Relaxed structures: SrFeCr2O8

One point defect at a time was put into SrFeCr2O8: O vacancy (1-fold site); Sr interstitial; H interstitial. The perfect cell has 36 atoms. Its lattice was held, and the atoms relaxed.

A neutral O vacancy (1-fold site) in SrFeCr2O8 (P-3m1), 36-atom cell, spin-polarized, relaxed in r2SCAN:
{"group": "R3", "cell": {"a": 9.362, "c": 20.261}, "sites": [["Cr", "3a", 0, 0, 0.2315], ["Cr", "3a", 0, 0, 0.5869], ["Cr", "3a", 0, 0, 0.9173], ["Cr", "9b", 0.0004, 0.3349, 0.0806], ["Fe", "9b", 0.0009, 0.6691, 0.1684], ["O", "3a", 0, 0, 0.6674], ["O", "3a", 0, 0, 0.998], ["O", "9b", 0.0154, 0.3346, 0.6675], ["O", "9b", 0.0167, 0.5105, 0.7712], ["O", "9b", 0.0191, 0.5057, 0.4442], ["O", "9b", 0.0224, 0.5171, 0.1015], ["O", "9b", 0.1589, 0.6861, 0.9029], ["O", "9b", 0.1725, 0.1604, 0.5603], ["O", "9b", 0.1832, 0.1436, 0.8914], ["Sr", "9b", 0.0293, 0.6929, 0.6663]]}

A neutral O vacancy (1-fold site) in SrFeCr2O8 (P-3m1), 36-atom cell, spin-polarized, relaxed in PBEsol:
{"group": "R3", "cell": {"a": 9.333, "c": 20.05}, "sites": [["Cr", "3a", 0, 0, 0.2198], ["Cr", "3a", 0, 0, 0.5892], ["Cr", "3a", 0, 0, 0.9167], ["Cr", "9b", 0.0005, 0.3324, 0.414], ["Fe", "9b", 0.0019, 0.6709, 0.5005], ["O", "3a", 0, 0, 0.6704], ["O", "3a", 0, 0, 0.999], ["O", "9b", 0.0095, 0.5068, 0.7749], ["O", "9b", 0.0116, 0.5031, 0.4453], ["O", "9b", 0.015, 0.516, 0.0997], ["O", "9b", 0.0235, 0.3481, 0.6666], ["O", "9b", 0.163, 0.676, 0.9011], ["O", "9b", 0.1658, 0.669, 0.2291], ["O", "9b", 0.1779, 0.6903, 0.5574], ["Sr", "9b", 0.0402, 0.6907, 0.6676]]}

A neutral Sr interstitial in SrFeCr2O8 (P-3m1), 36-atom cell, spin-polarized, relaxed in r2SCAN (doubtful):
37
Lattice="2.7025 -4.6809 -6.7536 -5.405 0 -6.7536 2.7025 4.6809 -6.7536" pbc="T T T"
Fe 0.015 -0.064 -16.831
O -1.32 0.832 -15.708
O -0.002 -1.535 -15.563
O 1.357 0.755 -15.528
Sr -0.261 0.113 -13.506
O -2.673 1.519 -13.519
O -0.116 2.976 -13.533
Sr -2.637 4.552 -13.528
O -0.233 -3.21 -13.446
Cr 2.75 -1.529 -11.991
Cr -2.73 -1.586 -11.891
Cr 0.008 3.046 -11.909
O 1.275 -0.868 -11.525
O -2.578 -3.21 -11.424
O -1.314 -0.855 -11.311
O 4.053 -0.8 -11.296
O 0.029 1.506 -11.298
O -1.316 3.929 -11.321
Sr 0.03 -3.139 -11.102
Fe -0.052 -0.004 -10.058
O -4.053 0.754 -8.995
O 1.362 -3.901 -8.883
O 0.013 -1.619 -8.92
O 1.378 0.682 -8.918
O 2.617 3.123 -8.906
O -1.306 0.752 -8.768
Cr 2.695 1.547 -8.404
Cr -2.728 1.534 -8.346
Cr 0.015 -3.147 -8.163
O 2.681 -1.421 -6.763
Sr 0.228 -0.158 -6.768
O 0.225 3.265 -6.839
O 0.121 -2.956 -6.552
O -0.063 1.534 -4.779
O -1.358 -0.68 -4.703
O 1.324 -0.839 -4.541
Fe 0.003 -0.019 -3.364

A neutral Sr interstitial in SrFeCr2O8 (P-3m1), 36-atom cell, spin-polarized, relaxed in PBEsol:
37
Lattice="2.6941 -4.6664 -6.6835 -5.3882 0 -6.6835 2.6941 4.6664 -6.6835" pbc="T T T"
Fe 0.014 -0.053 -16.632
O -1.299 0.836 -15.555
O 1.362 0.772 -15.367
O 0.013 -1.528 -15.338
Sr -0.271 0.196 -13.357
O -0.191 2.927 -13.398
Sr -2.624 4.448 -13.372
Cr 2.75 -1.527 -11.852
Cr -2.714 -1.592 -11.789
Cr 0 3.049 -11.779
O 1.26 -0.859 -11.414
O -2.572 -3.209 -11.329
O -1.309 -0.857 -11.21
O 0.016 1.514 -11.164
O -1.303 3.92 -11.161
O 4.058 -0.814 -11.141
Sr 0.038 -3.121 -10.983
Fe -0.031 -0.005 -9.981
O -4.03 0.785 -8.95
O 1.373 0.683 -8.872
O 1.36 -3.885 -8.751
O 0.01 -1.597 -8.798
O 2.62 3.134 -8.845
O -1.311 0.754 -8.691
Cr -2.724 1.521 -8.252
Cr 2.686 1.551 -8.343
Cr 0.024 -3.117 -8.066
O 0.272 3.223 -6.774
O 2.643 -1.411 -6.73
Sr 0.305 -0.075 -6.705
O 2.691 1.51 -6.692
O -2.954 1.366 -6.613
O 0.062 -2.973 -6.451
O -1.342 -0.685 -4.687
O -0.081 1.52 -4.698
O 1.335 -0.841 -4.5
Fe 0.005 -0.018 -3.355

A neutral H interstitial in SrFeCr2O8 (P-3m1), 36-atom cell, spin-polarized, relaxed in r2SCAN:
37
Lattice="2.7025 -4.6809 -6.7536 -5.405 0 -6.7536 2.7025 4.6809 -6.7536" pbc="T T T"
Fe 0.02 0.039 -16.931
O -0.118 -1.547 -15.705
O 1.351 0.741 -15.664
O -1.297 0.812 -15.667
O -2.504 -1.476 -13.629
Sr 0.08 -0.028 -13.552
O -0.147 3.135 -13.551
Sr -2.525 4.434 -13.562
O 2.449 1.322 -13.386
Cr -2.658 -1.55 -12.025
Cr 2.712 -1.545 -11.885
Cr 0.009 3.12 -11.932
O -2.664 -3.147 -11.558
O 4.064 -0.668 -11.444
O 0.102 1.535 -11.418
O 1.304 -0.839 -11.348
O -1.385 -0.736 -11.35
O -1.358 3.839 -11.325
Fe 0.015 0.006 -10.163
O 2.664 3.091 -9.051
O -1.305 0.903 -9.008
O -4.007 0.649 -8.945
O 1.368 0.711 -8.925
O 1.428 -3.899 -8.82
O -0.088 -1.488 -8.743
Cr 0.044 -3.103 -8.396
Cr -2.714 1.564 -8.443
Cr 2.709 1.554 -8.428
Sr -0.087 0.356 -6.805
O -2.638 1.525 -6.816
O 2.661 1.683 -6.804
O -0.06 3.01 -6.76
H 0.239 -2.865 -5.962
O 1.279 -0.852 -4.855
O -1.336 -0.7 -4.736
O 0.102 1.581 -4.544
Fe 0.04 -0.028 -3.465

A neutral H interstitial in SrFeCr2O8 (P-3m1), 36-atom cell, spin-polarized, relaxed in PBEsol (doubtful):
37
Lattice="2.6941 -4.6664 -6.6835 -5.3882 0 -6.6835 2.6941 4.6664 -6.6835" pbc="T T T"
Fe 0.016 0.047 -16.742
O -0.1 -1.531 -15.551
O 1.382 0.754 -15.612
O -1.26 0.811 -15.452
O -2.444 -1.444 -13.493
Sr 0.039 -0.136 -13.376
O -0.153 3.139 -13.443
Sr -2.479 4.432 -13.42
O 2.443 1.291 -13.237
Cr -2.659 -1.544 -11.891
Cr 2.701 -1.531 -11.766
Cr 0.002 3.087 -11.822
O -2.648 -3.149 -11.441
O 4.043 -0.653 -11.335
O 0.101 1.504 -11.324
O 1.293 -0.85 -11.215
O -1.393 -0.739 -11.188
O -1.362 3.806 -11.214
Fe 0.009 -0.027 -10.005
O 2.67 3.093 -8.958
O -3.986 0.648 -8.87
O -1.276 0.889 -8.887
O 1.425 -3.861 -8.789
O 1.382 0.716 -8.844
O -0.026 -1.508 -8.692
Cr -2.698 1.563 -8.352
Cr 0.015 -3.123 -8.315
Cr 2.712 1.56 -8.323
Sr -0.058 0.386 -6.722
O -2.644 1.545 -6.716
O 2.612 1.712 -6.697
O -0.095 3.011 -6.713
H 0.166 -2.8 -5.877
O 1.251 -0.859 -4.817
O -1.342 -0.707 -4.691
O 0.117 1.581 -4.507
Fe 0 -0.009 -3.398
